Computed properties of SrMg5P4 (P-3m1)

The starting structure is a calculated one, made by putting other elements into a structure from the Materials Project or the Crystallography Open Database and relaxing it with the learned potential PET-OMat.

Structure relaxed by r2SCAN in the program VASP. Also run on that structure: the hybrid HSE06 (VASP).

Computing times, on virtual CPUs of a shared AMD EPYC server
Method | k-points | One run
r2SCAN (VASP) | 7×7×2 | 3.5 min on 1 CPU
r2SCAN+rVV10 (VASP) | 7×7×2 | 6.2 min on 1 CPU
rMS-RPBEl (VASP) | 7×7×2 | 2.8 min on 1 CPU
B3PW91 (VASP) | 4×4×1 | 98 s on 2 CPUs
HSE06 (VASP) | 4×4×1 | 1.9 min on 2 CPUs
One run is the wall time to compute the 10-atom cell from scratch, at fixed geometry with those k-points, plus any analysis of its bands, orbitals and charges, which differs between methods.

The formation energy's elemental references include orthorhombic P. For the thermal conductivity, force constants were fitted to randomly displaced supercells, with k-meshes of their own, for the phonons' Boltzmann equation with three-phonon, four-phonon and isotope scattering. The crystal is perfect, ordered and at its 0 K volume, and conduction and scattering by electrons are left out. With r2SCAN or PBEsol, half of about 90 measured crystals came within a fifth and nine in ten within a factor of 2, not counting the softest and most anharmonic, for which no value is given. Heat that tunnels between modes is added, by Wigner's formula. Where no program gave Born charges under r2SCAN, PBEsol's were used, which in eleven tests changed a value by up to 4%. Where vibrations are sensitive to thermal motion, as here, PBEsol has typically come out a sixth too low. A random alloy can conduct several times less than an ordered one, and tens of times less if its masses differ widely. A learned potential lacks long-range dipole forces, and is typically 10 to 25% from DFT.

The crystal is trigonal (P-3m1). Its primitive cell in fractional coordinates:
a, b, c = 4.216, 4.216, 13.784 Å; α, β, γ = 90°, 90°, 120°
Mg 0 0 0.5
Mg 0.3333 0.6667 0.1977
Mg 0.6667 0.3333 0.8023
Mg 0.3333 0.6667 0.6659
Mg 0.6667 0.3333 0.3341
P 0.3333 0.6667 0.3895
P 0.6667 0.3333 0.6105
P 0.3333 0.6667 0.8581
P 0.6667 0.3333 0.1419
Sr 0 0 0

Property | Method and value
Band gap (eV) | r2SCAN gives 1.60, HSE06 gives 1.90
Formation energy (eV/atom) | r2SCAN gives −0.961
Volume per atom (Å³) | r2SCAN gives 21.22
Mean lattice thermal conductivity at 300 K (W/(m K)) | r2SCAN gives 2.45

In r2SCAN the gap is indirect; the valence edge is mainly P p; the conduction edge is mainly Sr d. PBEsol in the program VASP disagrees on the band gap, giving 1.11 eV.

At 0 K, r2SCAN finds no imaginary vibration at the zone centre.